Relaxed structures: SrBiS2F

In SrBiS2F, every Sr atom was replaced by Ca or Ba. Each began in the structure of SrBiS2F, and the atoms and the lattice relaxed within its symmetry.

CaBiS2F (P4/nmm), held on the lattice of SrBiS2F, relaxed in PBE+D3(BJ):
{"group": "P4/nmm", "origin": 2, "cell": {"a": 4.025, "c": 13.929}, "sites": [["Bi", "2c", 0.25, 0.25, 0.3626], ["Ca", "2c", 0.25, 0.25, 0.9057], ["F", "2a", 0.25, 0.75, 0], ["S", "2c", 0.25, 0.25, 0.1817], ["S", "2c", 0.25, 0.25, 0.61]]}
